Crystal record: AuCu2In (P-6m2)

This crystal was modelled from AuCu2Sn (P-6m2; itself made from SnCu by substitution) by replacing Sn by In.

How was it computed?
PBE: plane-wave DFT (VASP), gave the structure
PET-OMAD-S: machine-learned potential, relaxed for itself

Computing times, on virtual CPUs of a shared server
Method | k-points | One run
PBE (VASP) | 10×10×7 | 51 s on 1 CPU
PET-OMAD-S | n/a | under 1 s on 1 CPU
One run is the wall time to compute the 4-atom cell from scratch, at fixed geometry with those k-points, plus any analysis of its bands, orbitals and charges, which differs between methods.

A machine-learned potential finds that this structure, once disturbed, distorts and gains at least 134 meV per atom. The density of states is a broadened average over interpolated bands, and can be 20% or more from the value at the Fermi level itself. The Fermi velocity is from interpolated bands, which at times puts it 10 to 20% too low.

Where are the atoms?
The crystal is hexagonal (P-6m2). Its primitive cell in POSCAR format:
AuCu2In
1.0
4.1464 0 0
-2.0732 3.5908 0
0 0 4.9098
Cu In Au
2 1 1
Direct
0.6667 0.3333 0.7474
0.6667 0.3333 0.2526
0 0 0
0.3333 0.6667 0.5

What is known of its stability?
At 0 K, PET-OMAD-S finds it unstable against strain. In PBE it is unstable against its elements.

What does the calculation predict?
Property | Method and value
Formation energy (eV/atom) | PBE gives 0.078, PET-OMAD-S gives 0.112
Volume per atom (Å³) | PBE gives 18.28, PET-OMAD-S gives 17.10
Density of states at E_F (states/eV per atom) | PBE gives 0.36
Mean Fermi velocity (10⁵ m/s) | PBE gives 9.2

It has no band gap in PBE. With 14×14×10 k-points in place of 10×10×7, PBE gives a mean Fermi velocity of 10.2 × 10⁵ m/s.